Relaxed structures: NbRu

In NbRu, every Nb atom was replaced by Mo, Ta or W. Each began in the structure of NbRu, and the atoms and the lattice relaxed within its symmetry.

MoRu (P4/mmm), held on the lattice of NbRu, relaxed in PBEsol (VASP):
{"group": "P4/mmm", "cell": {"a": 3.029, "c": 3.366}, "sites": [["Mo", "1a", 0, 0, 0], ["Ru", "1d", 0.5, 0.5, 0.5]]}
